Relaxed structures: Y6C2N

Biaxial strain was applied to Y6C2N in the (010) plane. Positive strain is tensile. Indices refer to the conventional cell of the ordered crystal (C2/m). On the hexagonal axes of the simpler crystal in which C and N aren't told apart, (010) is of the type {11-20}. The atoms and the rest of the lattice relaxed, so that the only stress is the imposed one.

Y6C2N (C2/m), relaxed in PBEsol (VASP):
{"group": "C2/m", "cell": {"a": 15.726, "b": 3.531, "c": 7.236, "beta": 105.5}, "sites": [["C", "4i", 0.1644, 0.5, 0.3289], ["N", "2a", 0, 0, 0], ["Y", "4i", 0.0055, 0.5, 0.2324], ["Y", "4i", 0.1593, 0, 0.0951], ["Y", "4i", 0.1719, 0, 0.5688]]}

Y6C2N (C2/m), -1.5% biaxial strain in the (010) plane, relaxed in r2SCAN (VASP):
{"group": "C2/m", "cell": {"a": 15.633, "b": 3.612, "c": 7.2, "beta": 105.01}, "sites": [["C", "4i", 0.164, 0.5, 0.3283], ["N", "2a", 0, 0, 0], ["Y", "4i", 0.0044, 0.5, 0.2342], ["Y", "4i", 0.1605, 0, 0.0949], ["Y", "4i", 0.171, 0, 0.5702]]}

Y6C2N (C2/m), -1.5% biaxial strain in the (010) plane, relaxed in PBEsol (VASP):
{"group": "C2/m", "cell": {"a": 15.49, "b": 3.56, "c": 7.128, "beta": 105.5}, "sites": [["C", "4i", 0.1644, 0.5, 0.3288], ["N", "2a", 0, 0, 0], ["Y", "4i", 0.0045, 0.5, 0.2334], ["Y", "4i", 0.16, 0, 0.0943], ["Y", "4i", 0.1711, 0, 0.5698]]}

Y6C2N (C2/m), +1.5% biaxial strain in the (010) plane, relaxed in r2SCAN (VASP):
{"group": "C2/m", "cell": {"a": 16.109, "b": 3.565, "c": 7.419, "beta": 105.01}, "sites": [["C", "4i", 0.1638, 0.5, 0.3286], ["N", "2a", 0, 0, 0], ["Y", "4i", 0.0062, 0.5, 0.2319], ["Y", "4i", 0.1596, 0, 0.097], ["Y", "4i", 0.1721, 0, 0.5675]]}

Y6C2N (C2/m), +1.5% biaxial strain in the (010) plane, relaxed in PBEsol (VASP):
{"group": "C2/m", "cell": {"a": 15.962, "b": 3.506, "c": 7.345, "beta": 105.5}, "sites": [["C", "4i", 0.1643, 0.5, 0.329], ["N", "2a", 0, 0, 0], ["Y", "4i", 0.0064, 0.5, 0.2309], ["Y", "4i", 0.1588, 0, 0.0964], ["Y", "4i", 0.1725, 0, 0.5673]]}

Y6C2N (C2/m), +3% biaxial strain in the (010) plane, relaxed in r2SCAN (VASP):
{"group": "C2/m", "cell": {"a": 16.347, "b": 3.545, "c": 7.529, "beta": 105.01}, "sites": [["C", "4i", 0.1637, 0.5, 0.3288], ["N", "2a", 0, 0, 0], ["Y", "4i", 0.007, 0.5, 0.2299], ["Y", "4i", 0.1593, 0, 0.0986], ["Y", "4i", 0.1724, 0, 0.5654]]}

Y6C2N (C2/m), +3% biaxial strain in the (010) plane, relaxed in PBEsol (VASP):
{"group": "C2/m", "cell": {"a": 16.197, "b": 3.484, "c": 7.453, "beta": 105.5}, "sites": [["C", "4i", 0.1643, 0.5, 0.3291], ["N", "2a", 0, 0, 0], ["Y", "4i", 0.0073, 0.5, 0.229], ["Y", "4i", 0.1584, 0, 0.0979], ["Y", "4i", 0.173, 0, 0.5653]]}

Y6C2N (C2/m), +3% biaxial strain in the (010) plane, other dimensions held, relaxed in r2SCAN (VASP):
{"group": "C2/m", "cell": {"a": 16.347, "b": 3.587, "c": 7.529, "beta": 105.01}, "sites": [["C", "4i", 0.1637, 0.5, 0.3287], ["N", "2a", 0, 0, 0], ["Y", "4i", 0.007, 0.5, 0.2298], ["Y", "4i", 0.1591, 0, 0.0989], ["Y", "4i", 0.1725, 0, 0.5652]]}

Y6C2N (C2/m), +3% biaxial strain in the (010) plane, other dimensions held, relaxed in PBEsol (VASP):
{"group": "C2/m", "cell": {"a": 16.197, "b": 3.531, "c": 7.453, "beta": 105.5}, "sites": [["C", "4i", 0.1643, 0.5, 0.3291], ["N", "2a", 0, 0, 0], ["Y", "4i", 0.0073, 0.5, 0.2288], ["Y", "4i", 0.1582, 0, 0.0984], ["Y", "4i", 0.1731, 0, 0.565]]}
